Relaxed structures: Ba4HfZrTi2O12

Biaxial strain was applied to Ba4HfZrTi2O12 in the (001) plane. Positive strain is tensile. The atoms and the rest of the lattice relaxed, so that the only stress is the imposed one.

Ba4HfZrTi2O12 (I4/mmm), -0.5% biaxial strain in the (001) plane, relaxed in PBEsol (VASP):
{"group": "I4/mmm", "cell": {"a": 8.095, "c": 8.227}, "sites": [["Ba", "8f", 0.25, 0.25, 0.25], ["Hf", "2b", 0, 0, 0.5], ["O", "4d", 0, 0.5, 0.25], ["O", "4e", 0, 0, 0.2512], ["O", "8i", 0, 0.2581, 0], ["O", "8j", 0, 0.2565, 0.5], ["Ti", "4c", 0, 0.5, 0], ["Zr", "2a", 0, 0, 0]]}

Ba4HfZrTi2O12 (I4/mmm), +0.5% biaxial strain in the (001) plane, relaxed in PBEsol (VASP):
{"group": "I4/mmm", "cell": {"a": 8.176, "c": 8.178}, "sites": [["Ba", "8f", 0.25, 0.25, 0.25], ["Hf", "2b", 0, 0, 0.5], ["O", "4d", 0, 0.5, 0.25], ["O", "4e", 0, 0, 0.2511], ["O", "8i", 0, 0.258, 0], ["O", "8j", 0, 0.2562, 0.5], ["Ti", "4c", 0, 0.5, 0], ["Zr", "2a", 0, 0, 0]]}

Ba4HfZrTi2O12 (I4/mmm), +1% biaxial strain in the (001) plane, relaxed in PBEsol (VASP):
{"group": "I4/mmm", "cell": {"a": 8.217, "c": 8.155}, "sites": [["Ba", "8f", 0.25, 0.25, 0.25], ["Hf", "2b", 0, 0, 0.5], ["O", "4d", 0, 0.5, 0.25], ["O", "4e", 0, 0, 0.251], ["O", "8i", 0, 0.258, 0], ["O", "8j", 0, 0.2561, 0.5], ["Ti", "4c", 0, 0.5, 0], ["Zr", "2a", 0, 0, 0]]}

Ba4HfZrTi2O12 (I4/mmm), +1% biaxial strain in the (001) plane, other dimensions held, relaxed in PBEsol (VASP):
{"group": "I4/mmm", "cell": {"a": 8.217, "c": 8.202}, "sites": [["Ba", "8f", 0.25, 0.25, 0.25], ["Hf", "2b", 0, 0, 0.5], ["O", "4d", 0, 0.5, 0.25], ["O", "4e", 0, 0, 0.2511], ["O", "8i", 0, 0.258, 0], ["O", "8j", 0, 0.2561, 0.5], ["Ti", "4c", 0, 0.5, 0], ["Zr", "2a", 0, 0, 0]]}
